Relaxed structures: Mg4Ag3

One point defect at a time was put into Mg4Ag3: Mg vacancy (next to 6 Ag and 8 Mg); Ag-on-Mg antisite (next to 6 Ag and 2 Mg); Ag vacancy. The perfect cell has 28 atoms. Its lattice was held, and the atoms relaxed.

Mg4Ag3 (R-3), relaxed in r2SCAN:
{"group": "R-3", "cell": {"a": 12.441, "c": 5.793}, "sites": [["Ag", "18f", 0.0489, 0.2329, 0.6805], ["Mg", "3a", 0, 0, 0], ["Mg", "3b", 0, 0, 0.5], ["Mg", "18f", 0.0504, 0.2478, 0.1747]]}

Mg4Ag3 (R-3), relaxed in PBEsol:
{"group": "R-3", "cell": {"a": 12.372, "c": 5.759}, "sites": [["Ag", "18f", 0.0494, 0.2333, 0.681], ["Mg", "3a", 0, 0, 0], ["Mg", "3b", 0, 0, 0.5], ["Mg", "18f", 0.0506, 0.2481, 0.1755]]}

A neutral Mg vacancy (next to 6 Ag and 8 Mg) in Mg4Ag3 (R-3), 28-atom cell, relaxed in r2SCAN (doubtful: the result may have an error that comes from the set-up or the analysis):
{"group": "R-3", "cell": {"a": 12.441, "c": 11.587}, "sites": [["Ag", "18f", 0.0439, 0.2386, 0.1683], ["Ag", "18f", 0.0504, 0.2334, 0.6648], ["Mg", "3b", 0, 0, 0.5], ["Mg", "6c", 0, 0, 0.2347], ["Mg", "18f", 0.0448, 0.2331, 0.9196], ["Mg", "18f", 0.0512, 0.2484, 0.4151]]}

A neutral Mg vacancy (next to 6 Ag and 8 Mg) in Mg4Ag3 (R-3), 28-atom cell, relaxed in PBEsol (doubtful: the result may have an error that comes from the set-up or the analysis):
{"group": "R-3", "cell": {"a": 12.372, "c": 11.517}, "sites": [["Ag", "18f", 0.043, 0.239, 0.169], ["Ag", "18f", 0.0512, 0.2338, 0.6654], ["Mg", "3b", 0, 0, 0.5], ["Mg", "6c", 0, 0, 0.2336], ["Mg", "18f", 0.044, 0.232, 0.92], ["Mg", "18f", 0.0517, 0.2488, 0.4153]]}

A neutral Ag-on-Mg antisite (next to 6 Ag and 2 Mg) in Mg4Ag3 (R-3), 28-atom cell, relaxed in r2SCAN:
{"group": "R-3", "cell": {"a": 12.441, "c": 11.587}, "sites": [["Ag", "3b", 0, 0, 0.5], ["Ag", "18f", 0.0488, 0.2339, 0.4093], ["Ag", "18f", 0.0501, 0.2345, 0.9087], ["Mg", "3a", 0, 0, 0], ["Mg", "6c", 0, 0, 0.26], ["Mg", "18f", 0.0496, 0.2479, 0.6609], ["Mg", "18f", 0.0505, 0.2462, 0.162]]}

A neutral Ag-on-Mg antisite (next to 6 Ag and 2 Mg) in Mg4Ag3 (R-3), 28-atom cell, relaxed in PBEsol:
{"group": "R-3", "cell": {"a": 12.372, "c": 11.517}, "sites": [["Ag", "3b", 0, 0, 0.5], ["Ag", "18f", 0.0493, 0.2341, 0.4088], ["Ag", "18f", 0.0506, 0.2352, 0.9082], ["Mg", "3a", 0, 0, 0], ["Mg", "6c", 0, 0, 0.2603], ["Mg", "18f", 0.0497, 0.2479, 0.66], ["Mg", "18f", 0.0508, 0.2465, 0.1613]]}

A neutral Ag vacancy in Mg4Ag3 (R-3), 28-atom cell, relaxed in r2SCAN (doubtful: the result may have an error that comes from the set-up or the analysis):
27
Lattice="6.2204 3.5913 -3.8623 -6.2204 3.5913 -3.8623 0 7.1827 3.8623" pbc="T T T"
Mg 0.185 7.228 -4.888
Ag 1.722 5.176 -3.752
Ag -2.477 6.694 -3.832
Ag 0.857 9.727 -3.767
Mg -0.972 4.494 -2.918
Mg 2.777 7.722 -2.927
Mg -1.846 9.342 -2.924
Mg 1.83 12.282 -2.858
Mg 3.401 3.03 -2.838
Mg -5.219 6.216 -2.842
Ag 4.514 5.527 -2.026
Mg -0.009 7.162 -1.989
Ag -0.845 11.899 -1.978
Ag 3.628 10.28 -1.859
Ag 0.79 2.509 -1.831
Ag -4.468 8.779 -1.833
Mg -1.96 2.204 -1.04
Mg 5.298 8.088 -1.012
Mg 1.88 5.055 -0.902
Mg -2.758 6.561 -0.95
Mg 0.889 9.844 -0.914
Mg -3.479 11.319 -0.931
Ag 2.59 7.716 -0.056
Ag -1.779 9.127 -0.077
Mg 6.095 10.804 -0.061
Ag -0.803 4.628 -0.049
Mg 0.007 7.168 0.927

A neutral Ag vacancy in Mg4Ag3 (R-3), 28-atom cell, relaxed in PBEsol (doubtful: the result may have an error that comes from the set-up or the analysis):
27
Lattice="6.1858 3.5714 -3.8391 -6.1858 3.5714 -3.8391 0 7.1428 3.8391" pbc="T T T"
Mg 0.21 7.2 -4.867
Ag -2.441 6.663 -3.822
Ag 1.701 5.143 -3.718
Ag 0.854 9.687 -3.737
Mg -0.983 4.459 -2.899
Mg 2.766 7.678 -2.91
Mg -1.835 9.298 -2.909
Mg 3.374 3.013 -2.822
Mg -5.175 6.18 -2.822
Mg 1.816 12.218 -2.838
Ag 4.492 5.494 -2.015
Mg -0.009 7.118 -1.984
Ag -0.841 11.842 -1.958
Ag 3.602 10.221 -1.854
Ag 0.772 2.499 -1.817
Ag -4.434 8.726 -1.818
Mg -1.971 2.2 -1.04
Mg 5.269 8.043 -1.006
Mg 1.878 5.025 -0.889
Mg -2.743 6.504 -0.948
Mg 0.877 9.791 -0.903
Mg -3.46 11.26 -0.927
Ag 2.576 7.678 -0.057
Ag -1.778 9.06 -0.081
Mg 6.051 10.757 -0.064
Ag -0.785 4.586 -0.042
Mg 0.009 7.123 0.919
